Relaxed structures: GaAl4P4As

One point defect at a time was put into GaAl4P4As: Ga-on-P antisite; Ga vacancy. The perfect cell has 40 atoms. Its lattice was held, and the atoms relaxed.

GaAl4P4As (I-4), relaxed in HSE06:
{"group": "I-4", "cell": {"a": 8.718, "c": 5.514}, "sites": [["Al", "8g", 0.1023, 0.7958, 0.7571], ["As", "2b", 0, 0, 0.5], ["Ga", "2c", 0, 0.5, 0.25], ["P", "8g", 0.0998, 0.3014, 0.9997]]}

A neutral Ga-on-P antisite in GaAl4P4As (I-4), 40-atom cell, spin-polarized, relaxed in HSE06:
40
Lattice="0 -8.7184 -5.5144 -8.7184 0 5.5144 -8.7184 0 -5.5144" pbc="T T T"
As -8.744 -8.705 -8.247
Al -11.285 -5.296 -6.957
Ga -4.361 -8.707 -6.888
Al -7.826 -6.939 -6.833
Ga -14.737 -7.846 -5.589
P -6.088 -7.849 -5.507
P -9.595 -6.108 -5.511
As -13.052 -4.39 -5.541
As -4.387 -4.353 -5.505
P -7.873 -2.616 -5.517
Al -10.512 -7.844 -4.186
Al -1.772 -7.821 -4.202
Ga -8.729 -4.367 -4.153
Al -5.236 -6.157 -4.087
Al -12.163 -2.601 -4.136
Al -6.998 -0.977 -4.074
Al -14.003 -6.027 -3.998
As -8.71 -8.707 -2.755
P -12.215 -6.984 -2.76
P -3.459 -7.021 -2.789
P -6.981 -5.207 -2.779
P -10.443 -3.491 -2.766
P -13.913 -1.784 -2.811
P -15.752 -5.182 -2.694
P -1.741 -3.489 -2.743
P -5.207 -1.737 -2.743
Al -7.944 -6.834 -1.367
Al -11.335 -5.226 -1.422
Al -6.121 -3.479 -1.408
Al -14.862 -3.426 -1.4
Ga -13.014 -0.085 -1.415
Al -9.579 -1.81 -1.331
Al -0.902 -1.765 -1.35
P -9.645 -6.035 0.009
P -7.816 -2.633 0.005
P -11.29 -0.916 -0.004
P -2.625 -0.864 -0.011
Al -6.916 -0.893 1.349
Ga -8.728 -4.333 1.389
Al -12.176 -2.584 1.41

A neutral Ga-on-P antisite in GaAl4P4As (I-4), 40-atom cell, spin-polarized, relaxed in PBEsol:
40
Lattice="0 -8.7026 -5.5045 -8.7026 0 5.5045 -8.7026 0 -5.5045" pbc="T T T"
As -8.715 -8.69 -8.245
Ga -4.353 -8.69 -6.876
Al -11.261 -5.29 -6.945
Al -7.81 -6.928 -6.824
Ga -14.731 -7.829 -5.589
P -6.072 -7.837 -5.502
P -9.573 -6.095 -5.498
As -13.025 -4.383 -5.532
As -4.385 -4.347 -5.493
P -7.863 -2.615 -5.505
Al -10.492 -7.829 -4.176
Al -1.773 -7.805 -4.189
Al -5.23 -6.15 -4.072
Ga -8.715 -4.358 -4.15
Al -12.141 -2.591 -4.127
Al -6.956 -0.963 -4.094
Al -13.983 -6.031 -4.009
P -12.199 -6.977 -2.756
P -3.466 -7.022 -2.764
P -6.978 -5.192 -2.781
P -10.42 -3.487 -2.767
P -13.887 -1.774 -2.795
As -8.69 -8.682 -2.744
P -15.728 -5.175 -2.7
P -1.732 -3.485 -2.74
P -5.191 -1.73 -2.733
Al -11.321 -5.215 -1.424
Al -6.109 -3.473 -1.409
Al -14.843 -3.423 -1.399
Ga -12.997 -0.094 -1.386
Al -7.918 -6.812 -1.343
Al -9.551 -1.809 -1.335
Al -0.901 -1.759 -1.348
P -9.638 -6.015 0.016
P -7.799 -2.633 0.012
P -11.264 -0.915 -0.009
P -2.626 -0.857 -0.015
Ga -8.715 -4.325 1.386
Al -12.15 -2.581 1.409
Al -6.903 -0.889 1.35

A neutral Ga-on-P antisite in GaAl4P4As (I-4), 40-atom cell, spin-polarized, relaxed in r2SCAN:
40
Lattice="0 -8.7161 -5.5128 -8.7161 0 5.5128 -8.7161 0 -5.5128" pbc="T T T"
As -8.736 -8.703 -8.251
Al -11.283 -5.292 -6.952
Ga -4.36 -8.704 -6.886
Al -7.824 -6.938 -6.836
Ga -14.739 -7.844 -5.588
P -6.085 -7.848 -5.509
P -9.59 -6.104 -5.508
As -13.05 -4.384 -5.54
As -4.385 -4.353 -5.503
P -7.871 -2.619 -5.515
Al -10.507 -7.841 -4.181
Al -1.775 -7.819 -4.194
Ga -8.727 -4.366 -4.15
Al -5.236 -6.155 -4.086
Al -12.162 -2.597 -4.133
Al -6.988 -0.969 -4.086
Al -13.999 -6.033 -4.013
As -8.706 -8.704 -2.751
P -12.216 -6.984 -2.76
P -3.466 -7.021 -2.778
P -6.983 -5.206 -2.778
P -10.439 -3.492 -2.768
P -13.909 -1.778 -2.802
P -15.747 -5.184 -2.702
P -1.739 -3.49 -2.745
P -5.205 -1.732 -2.744
Al -7.932 -6.838 -1.356
Al -11.332 -5.225 -1.421
Al -6.12 -3.476 -1.409
Al -14.858 -3.43 -1.4
Al -0.901 -1.765 -1.351
Ga -13.018 -0.083 -1.4
Al -9.575 -1.808 -1.334
P -9.642 -6.035 0.012
P -7.815 -2.634 0.007
P -11.286 -0.912 -0.007
P -2.626 -0.862 -0.013
Ga -8.727 -4.334 1.387
Al -12.172 -2.583 1.407
Al -6.914 -0.893 1.352

A neutral Ga vacancy in GaAl4P4As (I-4), 40-atom cell, spin-polarized, relaxed in HSE06:
{"group": "I-4", "cell": {"a": 12.33, "c": 11.029}, "sites": [["Al", "8g", 0.0943, 0.1982, 0.2553], ["Al", "8g", 0.0966, 0.6991, 0.003], ["Al", "8g", 0.097, 0.6997, 0.5023], ["Al", "8g", 0.0971, 0.1988, 0.7528], ["As", "8g", 0.2488, 0.7511, 0.8735], ["Ga", "2a", 0, 0, 0], ["Ga", "2c", 0, 0.5, 0.25], ["Ga", "2d", 0, 0.5, 0.75], ["P", "8g", 0.0493, 0.3512, 0.3753], ["P", "8g", 0.0497, 0.8494, 0.6257], ["P", "8g", 0.0498, 0.351, 0.875], ["P", "8g", 0.05, 0.8508, 0.1248]]}

A neutral Ga vacancy in GaAl4P4As (I-4), 40-atom cell, spin-polarized, relaxed in PBEsol:
{"group": "I-4", "cell": {"a": 12.307, "c": 11.009}, "sites": [["Al", "8g", 0.0945, 0.1962, 0.2575], ["Al", "8g", 0.095, 0.1978, 0.7505], ["Al", "8g", 0.0963, 0.6992, 0.0035], ["Al", "8g", 0.0969, 0.701, 0.5038], ["As", "8g", 0.2484, 0.7513, 0.873], ["Ga", "2a", 0, 0, 0], ["Ga", "2c", 0, 0.5, 0.25], ["Ga", "2d", 0, 0.5, 0.75], ["P", "8g", 0.0477, 0.8554, 0.6191], ["P", "8g", 0.0488, 0.3514, 0.3752], ["P", "8g", 0.0498, 0.8514, 0.1252], ["P", "8g", 0.0498, 0.3508, 0.874]]}

A neutral Ga vacancy in GaAl4P4As (I-4), 40-atom cell, spin-polarized, relaxed in r2SCAN:
{"group": "I-4", "cell": {"a": 12.326, "c": 11.026}, "sites": [["Al", "8g", 0.0945, 0.198, 0.2552], ["Al", "8g", 0.0968, 0.6991, 0.003], ["Al", "8g", 0.0968, 0.6998, 0.5024], ["Al", "8g", 0.0969, 0.1987, 0.7525], ["As", "8g", 0.249, 0.751, 0.8736], ["Ga", "2a", 0, 0, 0], ["Ga", "2c", 0, 0.5, 0.25], ["Ga", "2d", 0, 0.5, 0.75], ["P", "8g", 0.0493, 0.3514, 0.375], ["P", "8g", 0.0496, 0.3512, 0.8748], ["P", "8g", 0.0498, 0.8494, 0.6256], ["P", "8g", 0.05, 0.8509, 0.1246]]}
